Relaxed structures: Co3SeSn2Te

Biaxial strain was applied to Co3SeSn2Te in the (10-10) plane. Positive strain is tensile. The atoms and the rest of the lattice relaxed, so that the only stress is the imposed one.

Co3SeSn2Te (R3m), -1.5% biaxial strain in the (10-10) plane, spin-polarized, relaxed in PBEsol (VASP):
{"group": "Cm", "cell": {"a": 9.464, "b": 5.311, "c": 5.624, "beta": 124.5}, "sites": [["Co", "2a", 0.0055, 0, 0.5064], ["Co", "4b", 0.2536, 0.2475, 0.5123], ["Se", "2a", 0.2868, 0, 0.8643], ["Sn", "2a", 0.4947, 0, 0.4829], ["Sn", "2a", 0.4991, 0.5, 0.002], ["Te", "2a", 0.2067, 0.5, 0.1197]]}

Co3SeSn2Te (R3m), -3% biaxial strain in the (10-10) plane, spin-polarized, relaxed in PBEsol (VASP):
{"group": "Cm", "cell": {"a": 9.6, "b": 5.23, "c": 5.609, "beta": 125.55}, "sites": [["Co", "2a", 0.0056, 0, 0.5056], ["Co", "4b", 0.2538, 0.2477, 0.5127], ["Se", "2a", 0.287, 0, 0.8666], ["Sn", "2a", 0.4942, 0, 0.4807], ["Sn", "2a", 0.4989, 0.5, 0.0043], ["Te", "2a", 0.2067, 0.5, 0.1173]]}

Co3SeSn2Te (R3m), -4.5% biaxial strain in the (10-10) plane, spin-polarized, relaxed in PBEsol (VASP):
{"group": "Cm", "cell": {"a": 9.493, "b": 5.149, "c": 5.601, "beta": 124.5}, "sites": [["Co", "2a", 0.0058, 0, 0.506], ["Co", "4b", 0.2537, 0.2479, 0.9946], ["Se", "2a", 0.2871, 0, 0.7059], ["Sn", "2a", 0.494, 0, 0.5091], ["Sn", "2a", 0.4987, 0.5, 0.9914], ["Te", "2a", 0.207, 0.5, 0.2983]]}

Co3SeSn2Te (R3m), -4.5% biaxial strain in the (10-10) plane, other dimensions held, spin-polarized, relaxed in PBEsol (VASP):
{"group": "Cm", "cell": {"a": 9.339, "b": 5.149, "c": 5.466, "beta": 124.72}, "sites": [["Co", "2a", 0.0054, 0, 0.5092], ["Co", "4b", 0.2533, 0.2478, 0.5118], ["Se", "2a", 0.2888, 0, 0.8733], ["Sn", "2a", 0.0002, 0, 0.0041], ["Sn", "2a", 0.4933, 0, 0.4788], ["Te", "2a", 0.2057, 0.5, 0.1109]]}
